Crystal record: Ti4RuCu3 (Pmmm)

This crystal was derived from Ti4RuCo3 (Pmmm; itself made from TiCo by substitution) by replacing Co by Cu.

PBEsol: plane-wave DFT (VASP), gave the structure
MACE-MPA-0: machine-learned potential, relaxed for itself
LDA: plane-wave DFT (GPAW), at the PBEsol geometry

Computing times, on virtual CPUs of a shared Intel Xeon server
Method | k-points | One run
PBEsol (VASP) | 13×9×5 | not given
LDA (GPAW) | 13×9×5 | 7.8 min on 8 CPUs
MACE-MPA-0 | n/a | under 1 s on 1 CPU
One run is the wall time to compute the 8-atom cell from scratch, at fixed geometry with those k-points, plus any analysis of its bands, orbitals and charges, which differs between methods.

The density of states is a broadened average over interpolated bands, and can be 20% or more from the value at the Fermi level itself. The spins were started parallel, and another order may lie lower.

The crystal is orthorhombic, Pmmm (No. 47), with a = 3.033 Å, b = 4.312 Å, c = 8.587 Å. Its sites are Ti 2q (0, 0, 0.247), 1g (0, 1/2, 1/2), 1e (0, 1/2, 0); Cu 2t (1/2, 1/2, 0.251), 1d (1/2, 0, 1/2); Ru 1b (1/2, 0, 0).

Formation energy (eV/atom): PBEsol gives −0.215, MACE-MPA-0 gives −0.216
Spin moment per atom (μB): PBEsol gives 0.11, LDA gives 0.00
Volume per atom (Å³): PBEsol gives 14.04, MACE-MPA-0 gives 14.59
Density of states at E_F (states/eV per atom): PBEsol gives 1.17, LDA gives 1.26

It has no band gap in PBEsol, and the states at the Fermi level are mainly Ti d.

At 0 K, MACE-MPA-0 finds it unstable against strain.